CeSnO4 (P4/mmm)

CeSnO4 was derived from CeO2 (Fm-3m) by making a 1 + 1 superlattice of Ce and Sn (001) planes.

Method
The geometry is from HSE06 (our DFT code, 420 eV cutoff) under symmetry constraints. Single-point runs followed with RPA@r2SCAN (VASP). Values from r2SCAN (our DFT code) and optB88-vdW+U (VASP; U = 5 eV on Ce f) follow a separate relaxation.

Computing times, on virtual CPUs of a shared AMD EPYC server
Method | k-points | One run
HSE06 (our DFT code) | 7×7×5 | 1.9 min on 2 CPUs
HSE06 (VASP) | 4×4×3 | not given
r2SCAN (our DFT code) | 7×7×5 | 20 s on 1 CPU
optB88-vdW+U (VASP) | 7×7×5 | not given
MS-PBEl (VASP) | 7×7×5 | not given
r2SCAN+D3(BJ)-ATM (our DFT code) | 7×7×5 | 9.7 s on 1 CPU
r2SCANh (VASP) | 4×4×3 | not given
RPA@r2SCAN (VASP) | n/a | not given
One run is the wall time to compute the 6-atom cell from scratch, at fixed geometry with those k-points, plus any analysis of its bands, orbitals and charges, which differs between methods. Semilocal runs correct the energies, forces and stresses of HSE06 (VASP) and r2SCANh (VASP) for a coarse k-mesh, and a single run's time leaves them out. The RPA's time for a cell covers about twenty starts of its program, on the primitive cell and several k-meshes, which count as one run.

A machine-learned potential finds that this structure, once disturbed, distorts and gains at least 155 meV per atom. The RPA's numerical error is about 5 meV per atom in a crystal with a clear gap and 15 in one without, or at times three times that, so it doesn't resolve smaller differences.

Structure
The crystal is tetragonal (P4/mmm). Its primitive cell in extended XYZ format, in Å:
6
Lattice="3.7038 0 0 0 3.7038 0 0 0 5.2596" pbc="T T T"
O 1.852 0 1.242
O 0 1.852 4.018
O 0 1.852 1.242
O 1.852 0 4.018
Sn 0 0 0
Ce 1.852 1.852 2.63

Ce has 8 O at 2.31 Å; Sn has 8 O at 2.23 Å.

Properties
Property | Method and value
Band gap (eV) | HSE06 gives 2.07, r2SCAN gives 1.17, optB88-vdW+U gives 0.40
Formation energy (eV/atom) | HSE06 gives −2.408, r2SCAN gives −2.525, RPA@r2SCAN gives −2.536
Volume per atom (Å³) | HSE06 gives 12.03, r2SCAN gives 12.24, optB88-vdW+U gives 12.71
Harmonic-mean electron mass (m_e) | r2SCAN gives 0.313

In HSE06 the gap is indirect; the conduction edge is mainly Sn s.

Stability
At 0 K, PBEsol in our DFT code finds it unstable, with imaginary vibration at the zone centre (down to 235i cm⁻¹).